Crystal record: Mn3Pd (P-4m2)

Mn3Pd was modelled from Mn3Rh (Pm-3m) by replacing Rh by Pd.

We optimised the atoms and lattice with plane-wave PBEsol in VASP, keeping the symmetry. For comparison we relaxed it with r2SCAN (VASP).

Computing times, on virtual CPUs of a shared Intel Xeon server
Method | k-points | One run
PBEsol (VASP) | 11×11×6 | not given
r2SCAN (VASP) | 11×11×6 | not given
PBEsol+DMFT (w2dynamics) | 16×16×16 | 15 min on 8 CPUs
One run is the wall time to compute the 8-atom cell from scratch, at fixed geometry with those k-points, plus any analysis of its bands, orbitals and charges, which differs between methods. DMFT's k-points and times are for primitive cells, which can have fewer atoms, and one run covers its bands and all the iterations of its loop.

The formation energy's elemental references include antiferromagnetic fcc Mn. The density of states is a broadened average over interpolated bands, and can be 20% or more from the value at the Fermi level itself. Bulk Mn3Pd was computed with one antiparallel order, which can lower its symmetry. At its relaxed geometry under PBEsol, the parallel order ends about 310 meV per magnetic atom higher, and no other order was tried.

data_Mn3Pd
_symmetry_space_group_name_H-M 'P-4m2'
_symmetry_Int_Tables_number 115
_cell_length_a 3.653
_cell_length_b 3.653
_cell_length_c 3.843
_cell_angle_alpha 90
_cell_angle_beta 90
_cell_angle_gamma 90
loop_
_atom_site_label
_atom_site_fract_x
_atom_site_fract_y
_atom_site_fract_z
Mn1 0 0.5 0.4772
Mn2 0.5 0.5 0
Pd1 0 0 0

Method | Formation energy (eV/atom) | Volume per atom (Å³) | Density of states within 0.4 eV of E_F (states/eV per atom)
PBEsol | 0.044 | 12.82 | 1.08
r2SCAN | −0.297 | 14.82 | 0.57

It has no band gap in PBEsol, and the states at the Fermi level are mainly Mn d. Dynamical mean-field theory (PBEsol+DMFT in w2dynamics; U = 6 eV and J = 0.76 eV on Mn d; U = 5.1 eV and J = 0.7 eV on Pd d) describes the paramagnet at 600 K. Such results depend on U and J. The paramagnet is a bad metal, in which d electrons of Mn scatter too strongly to form quasiparticles, so it has no mass enhancement. It has unscreened d moments of up to 3.3 μB.

The machine-learned potential MACE-MPA-0 relaxes the crystal into a higher symmetry, or very nearly so. In PBEsol it is unstable against its elements.